Crystal record: TiTa4NbC6 (Cm)

The starting structure is that of TaC (Fm-3m), with 1/6 of the Ta replaced by Nb and 1/6 of the Ta replaced by Ti in one ordered arrangement.

Structure relaxed by PBE in the program Quantum ESPRESSO. Relaxed separately: the machine-learned potential PET-OMAD-S.

Computing times, on virtual CPUs of a shared server
Method | k-points | One run
PBE (Quantum ESPRESSO) | 11×11×11 | 11 min on 16 CPUs
PET-OMAD-S | n/a | under 1 s on 1 CPU
One run is the wall time to compute the 12-atom cell from scratch, at fixed geometry with those k-points, plus any analysis of its bands, orbitals and charges, which differs between methods.

The density of states is a broadened average over interpolated bands, and can be 20% or more from the value at the Fermi level itself. The formation energy's elemental references include diamond-cubic C. The k-mesh alone can make changes of about 3% in the density of states, so its trend here is hardly resolved.

data_TiTa4NbC6
_symmetry_space_group_name_H-M 'Cm'
_symmetry_Int_Tables_number 8
_cell_length_a 10.45
_cell_length_b 3.151
_cell_length_c 8.907
_cell_angle_alpha 90
_cell_angle_beta 115.22
_cell_angle_gamma 90
loop_
_atom_site_label
_atom_site_fract_x
_atom_site_fract_y
_atom_site_fract_z
C1 0.998 0 0.7492
C2 0.3334 0 0.4148
C3 0.9982 0 0.2489
C4 0.6689 0 0.0858
C5 0.3352 0 0.92
C6 0.6664 0 0.5816
Ti1 0.3333 0 0.1654
Nb1 0.6675 0 0.8371
Ta1 0.9997 0 0.0017
Ta2 0.3325 0 0.6678
Ta3 0.9993 0 0.4975
Ta4 0.6676 0 0.3303

Property | Method and value
Formation energy (eV/atom) | PBE gives −0.718, PET-OMAD-S gives −0.753
Volume per atom (Å³) | PBE gives 11.06, PET-OMAD-S gives 10.79
Bulk modulus (GPa) | PET-OMAD-S gives 289
Density of states within 0.4 eV of E_F (states/eV per atom) | PBE gives 0.32

It has no band gap in PBE.

At 0 K, PET-OMAD-S finds no imaginary vibration in a supercell of 48 atoms.